Zn2Cr3CoO8 (C2/m)

The starting structure is that of Zn2Cr3FeO8 (R-3m), with Fe replaced by Co.

VASP relaxed the atoms and the lattice in PBE+U, with PBE PAW potentials (O, Cr_pv, Co, Zn), a 520 eV cutoff, Gaussian smearing of 0.05 eV, U = 3.7 eV on Cr d, U = 3.32 eV on Co d and 5×5×5 k-points along the computed cell's own vectors. r2SCAN was run once at that geometry, with no U, from the same starting spins. Its potential for Cr has the 3p shell in the core. The spins are collinear and spin–orbit coupling is left out, so no moment has an orbital part. An atom's moment is the part within a sphere round it, so the atoms' moments needn't add up to the cell's. In a test, such moments on V to Ni lay typically 0.2 to 0.4 μB from measured ordered moments. In a test, a search of spin orders like the one below ended with antiparallel spins for three in four known antiferromagnets, and with parallel ones for seven in eight ferromagnets.

Computing times, on virtual CPUs of a shared Intel Xeon server
Method | k-points | Work | Runs | Total CPU time
PBE+U (VASP) | 5×5×5 | 1 cell of 14 atoms, relaxed | 16 | 8 h
r2SCAN (VASP) | 5×5×5 | 1 cell of 14 atoms, fixed geometry | 1 | 26 min
A total includes any relaxation, mostly from another method's geometry, and further runs for band edges, spin states, other properties or references, whose cells and meshes can differ.

The relaxed crystal lies within 0.1 Å of the higher symmetry R-3m. In a test of crystals so near a higher symmetry, about one in twenty had stopped over 1 meV per atom short of its minimum. The PBE+U formation energy is against the pure elements, each relaxed by the same method but with no U on Cr or Co. It includes the fitted corrections of Wang et al. (2021) that the Materials Project uses: −0.687 eV for each O, −1.999 eV for each Cr and −1.638 eV for each Co. In a test on known compounds, such values lay typically 0.05 eV per atom from measured enthalpies, and over 0.18 in one case of ten. It doesn't show whether the crystal is stable against other compounds.

The crystal is monoclinic (C2/m). Its 14-atom cell in JSON:
{"lattice_angstrom": [[2.9857, 1.7118, 4.8222], [-2.9857, 1.7118, 4.8222], [0.0, -3.4276, 4.8236]], "species": ["O", "O", "O", "O", "O", "O", "O", "O", "Cr", "Cr", "Cr", "Co", "Zn", "Zn"], "fractional": [[0.739, 0.739, 0.7369], [0.261, 0.261, 0.2631], [0.286, 0.7325, 0.7341], [0.7325, 0.286, 0.7341], [0.7338, 0.7338, 0.2867], [0.714, 0.2675, 0.2659], [0.2675, 0.714, 0.2659], [0.2662, 0.2662, 0.7133], [0.0, 0.5, 0.5], [0.5, 0.0, 0.5], [0.5, 0.5, 0.0], [0.5, 0.5, 0.5], [0.1259, 0.1259, 0.1267], [0.8741, 0.8741, 0.8733]]}

Spin moments in μB, in the same order of atoms:
PBE+U: −0.01 −0.01 0.00 0.00 −0.03 0.00 0.00 −0.03 2.94 2.94 −2.92 0.03 0.00 0.00
r2SCAN: 0.00 0.00 0.00 0.00 −0.01 0.00 0.00 −0.01 2.87 2.87 −2.84 0.04 0.01 0.01

Net spin moment of the 14-atom cell: PBE+U gives 3.00 μB, r2SCAN gives 3.00 μB
Formation energy: PBE+U gives −2.072 eV/atom
Volume: PBE+U gives 10.57 Å³ per atom

In PBE+U the state given has antiparallel spins that don't cancel, and a gap at the computed k-points. Its spins started with sizes of 4 μB on Cr. The crystal was first relaxed from a start with parallel spins, and two other patterns of signs were then tried at that geometry. The lower lay 5 meV per atom of Cr below the first state, so it was relaxed in its turn and is the one given. The first had parallel spins, with a net moment of 9.00 μB for this cell. So small a difference leaves the true order open. The same was done from high starting moments on Co, which ended 25 meV per atom higher, with up to 3.1 μB on Co. The relaxation kept the symmetry of the atoms and their starting spins. Any distortions of under 0.02 Å were then averaged out. The crystal started in the space group R-3m and ended in C2/m. That change may belong to this one state at 0 K, and need not be seen in a sample.